Crystal record: AlGa2BSb3As (Pm)

AlGa2BSb3As was derived from AlB3P3As (Pm; itself made from BP by substitution) by replacing P by Sb, then replacing 66.7% of the B by Ga in an ordered pattern.

Structure relaxed by r2SCAN in a DFT program. Relaxed separately: the hybrid HSE06 and PBEsol.

Computing times, on virtual CPUs of a shared AMD EPYC server
Method | k-points | One run
r2SCAN | 6×11×6 | 3.9 min on 1 CPU
PBEsol | 6×11×6 | 2.8 min on 1 CPU
HSE06 | 6×10×6 | 3.4 min on 8 CPUs
One run is the wall time to compute the 8-atom cell from scratch, at fixed geometry with those k-points, plus any analysis of its bands, orbitals and charges, which differs between methods.

Spin-orbit coupling is left out of the properties listed below, though the crystal holds Sb.

Property | r2SCAN | HSE06 | PBEsol
Band gap (eV) | 0.03 | 0.32 | 0.00
Formation energy (eV/atom) | −0.058 | −0.068 | 0.043
Volume per atom (Å³) | 24.52 | 24.43 | 24.18
Bulk modulus (GPa) | n/a | n/a | 63

The r2SCAN gap is so narrow that the bands may be crossed or inverted.

At 0 K, r2SCAN finds no imaginary vibration at the zone centre. Its r2SCAN energy of mixing from AlB3Sb3As and AlGa3Sb3As in the Pm structure is +31 meV/atom.

The crystal is monoclinic, Pm (No. 6), with a = 6.735 Å, b = 4.069 Å, c = 7.158 Å, β = 90.1°. Its sites are Ga 1a (0.509, 0, 0.806), 1a (0.002, 0, 0.168); B 1b (0.981, 1/2, 0.667); Al 1b (0.508, 1/2, 0.357); Sb 1a (0.107, 0, 0.807), 1b (0.115, 1/2, 0.371), 1a (0.615, 0, 0.158); As 1b (0.664, 1/2, 0.666).